Sr3CaMn4O12 (C2)

The starting structure is that of Sr3CaTi4O12 (C2), with Ti replaced by Mn.

VASP relaxed the atoms and the lattice in PBE+U, with PBE PAW potentials (O, Ca_pv, Mn_pv, Sr_sv), a 520 eV cutoff, Gaussian smearing of 0.05 eV, U = 3.9 eV on Mn d and 5×5×3 k-points along the computed cell's own vectors. r2SCAN was run once at that geometry, with no U, from the same starting spins. The spins are collinear and spin–orbit coupling is left out, so no moment has an orbital part. An atom's moment is the part within a sphere round it, so the atoms' moments needn't add up to the cell's. In a test, such moments on V to Ni lay typically 0.2 to 0.4 μB from measured ordered moments. In a test, a search of spin orders like the one below ended with antiparallel spins for three in four known antiferromagnets, and with parallel ones for seven in eight ferromagnets.

Computing times, on virtual CPUs of a shared Intel Xeon server
Method | k-points | Work | Runs | Total CPU time
PBE+U (VASP) | 5×5×3 | 1 cell of 20 atoms, relaxed | 5 | 3.3 h
r2SCAN (VASP) | 5×5×3 | 1 cell of 20 atoms, fixed geometry | 1 | 61 min
A total includes any relaxation, mostly from another method's geometry, and further runs for band edges, spin states, other properties or references, whose cells and meshes can differ.

In a metal, r2SCAN tends to overstate moments. The PBE+U formation energy is against the pure elements, each relaxed by the same method but with no U on Mn. It includes the fitted corrections of Wang et al. (2021) that the Materials Project uses: −0.687 eV for each O and −1.668 eV for each Mn. In a test on known compounds, such values lay typically 0.05 eV per atom from measured enthalpies, and over 0.18 in one case of ten. It doesn't show whether the crystal is stable against other compounds.

The crystal is monoclinic, C2 (No. 5), with a = 9.419 Å, b = 5.497 Å, c = 9.406 Å, β = 109.4°. These and the sites are of the conventional cell, and the computed one has 20 atoms.

Element | Site | Position | Spin moment in PBE+U (μB) | Spin moment in r2SCAN (μB)
O | 4c | 0.2489, 0.6759, 0.2474 | −0.08 | 0.02
O | 2a | 0, 0.0506, 0 | −0.10 | 0.00
O | 2b | 0, 0.5767, 1/2 | −0.08 | 0.02
O | 4c | 0.2615, 0.3745, 0.4868 | −0.06 | 0.03
O | 4c | 0.2252, 0.3888, 0.0117 | −0.08 | 0.00
O | 4c | 0.0141, 0.3803, 0.2298 | −0.07 | 0.01
O | 4c | 0.4855, 0.3761, 0.2629 | −0.07 | 0.02
Ca | 2a | 0, 0.6162, 0 | 0.02 | 0.02
Mn | 4c | 0.3746, 0.6221, 0.1234 | 3.23 | 2.88
Mn | 4c | 0.1250, 0.6235, 0.3731 | 3.21 | 2.85
Sr | 2b | 0, 0.1223, 1/2 | 0.01 | 0.00
Sr | 4c | 0.2501, 0.1259, 0.2492 | 0.01 | 0.00

Property | Method and value
Net spin moment of the 20-atom cell | PBE+U gives 12.19 μB, r2SCAN gives 12.00 μB
Formation energy | PBE+U gives −2.460 eV/atom
Volume | PBE+U gives 11.48 Å³ per atom

In PBE+U the state given has parallel spins, and no gap or one of under 0.1 eV. Its spins started with sizes of 5 μB on Mn. The crystal was first relaxed from a start with parallel spins, and two other patterns of signs were then tried at that geometry. The first state is the one given. The nearest other had antiparallel spins that don't cancel, with a net moment of 6.02 μB for this cell, and lay 10 meV per atom of Mn above it. So small a difference leaves the true order open. The relaxation kept the symmetry of the atoms and their starting spins. Any distortions of under 0.02 Å were then averaged out.